Relaxed structures: NaTi2O3

The amount of F in NaTi2O3 was varied, by putting it in place of one O atom (6-fold site) in cells of 24 and 12 atoms. In each cell the atoms and the lattice relaxed.

NaTi2O3 (P-3m1), relaxed in PBE (VASP):
{"group": "P-3m1", "cell": {"a": 3.057, "c": 7.808}, "sites": [["Na", "1b", 0, 0, 0.5], ["O", "1a", 0, 0, 0], ["O", "2d", "1/3", "2/3", 0.7066], ["Ti", "2d", "1/3", "2/3", 0.1476]]}

F substituting for O (6-fold site) in NaTi2O3 (P-3m1), 8.33% F, relaxed in PBE (VASP):
{"group": "P-3m1", "cell": {"a": 6.17, "c": 7.848}, "sites": [["F", "1a", 0, 0, 0], ["Na", "1b", 0, 0, 0.5], ["Na", "3f", 0, 0.5, 0.5], ["O", "2d", "1/3", "2/3", 0.3182], ["O", "3e", 0, 0.5, 0], ["O", "6i", 0.1657, 0.3314, 0.7161], ["Ti", "2d", "1/3", "2/3", 0.8595], ["Ti", "6i", 0.1837, 0.3674, 0.1578]]}

F substituting for O (6-fold site) in NaTi2O3 (P-3m1), 16.7% F, relaxed in PBE (VASP):
12
Lattice="3.0321 0 0 -1.516 2.6258 0 0 0 16.5095" pbc="T T T"
F 0 0 0
Ti 0 1.751 1.642
O 1.516 0.875 2.715
Na 0 0 4.346
O 0 1.751 5.944
Ti 1.516 0.875 7.097
O 0 0 8.255
Ti 0 1.751 9.413
O 1.516 0.875 10.566
Na 0 0 12.164
O 0 1.751 13.795
Ti 1.516 0.875 14.868
